YSc5Ga6O18 (P3)

This crystal was built from YGaO3 (P63cm) by replacing 83.3% of the Y by Sc in an ordered pattern.

Structure relaxed by HSE06 in the program VASP. Relaxed separately: r2SCAN (VASP) and the machine-learned potential MACE-MPA-0.

Computing times, on virtual CPUs of a shared Intel Xeon server
Method | k-points | One run
HSE06 (VASP) | 2×2×1 | 6.7 min on 16 CPUs
r2SCAN (VASP) | 4×4×2 | 3.7 min on 8 CPUs
SCAN (VASP) | 4×4×2 | 7.3 min on 4 CPUs
TASK (VASP) | 4×4×2 | 21 min on 4 CPUs
MACE-MPA-0 | n/a | under 1 s on 1 CPU
One run is the wall time to compute the 30-atom cell from scratch, at fixed geometry with those k-points, plus any analysis of its bands, orbitals and charges, which differs between methods. Semilocal runs correct the energies, forces and stresses of HSE06 (VASP) for a coarse k-mesh, and a single run's time leaves them out.

The HSE06 k-mesh is coarse, which can put its gap about 0.1 eV off.

Trigonal, P3 (No. 143), with a = 5.778 Å, c = 11.539 Å
O 1a (0, 0, 0.2953), 1a (0, 0, 0.8029), 1b (1/3, 2/3, 0.2597), 1c (2/3, 1/3, 0.7598), 1c (2/3, 1/3, 0.2493), 1b (1/3, 2/3, 0.7541), 3d (0.0031, 0.3108, 0.1060), 3d (0.3089, 0.2920, 0.6099), 3d (0.3589, 0.0153, 0.4369), 3d (0.0005, 0.6412, 0.9406)
Ga 3d (0.3337, 0.0019, 0.2721), 3d (0.3343, 0.3312, 0.7760)
Sc 1a (0, 0, 0.0029), 1a (0, 0, 0.5012), 1b (1/3, 2/3, 0.0369), 1c (2/3, 1/3, 0.5386), 1c (2/3, 1/3, 0.0393)
Y 1b (1/3, 2/3, 0.5391)

Y has 7 O at 2.25 to 2.48 Å; Sc has 7 O at 2.12 to 2.57 Å; Ga has 5 O at 1.91 to 1.96 Å.

Property | HSE06 | r2SCAN | MACE-MPA-0
Band gap (eV) | 4.92 | 3.79 | n/a
Formation energy (eV/atom) | −2.892 | −3.008 | −2.859
Volume per atom (Å³) | 11.12 | 11.18 | 11.48
Bulk modulus (GPa) | n/a | n/a | 164
Harmonic-mean electron mass (m_e) | n/a | 0.430 | n/a

In HSE06 the conduction edge is mainly Ga s and O s.

At 0 K, MACE-MPA-0 finds no imaginary vibration at the zone centre.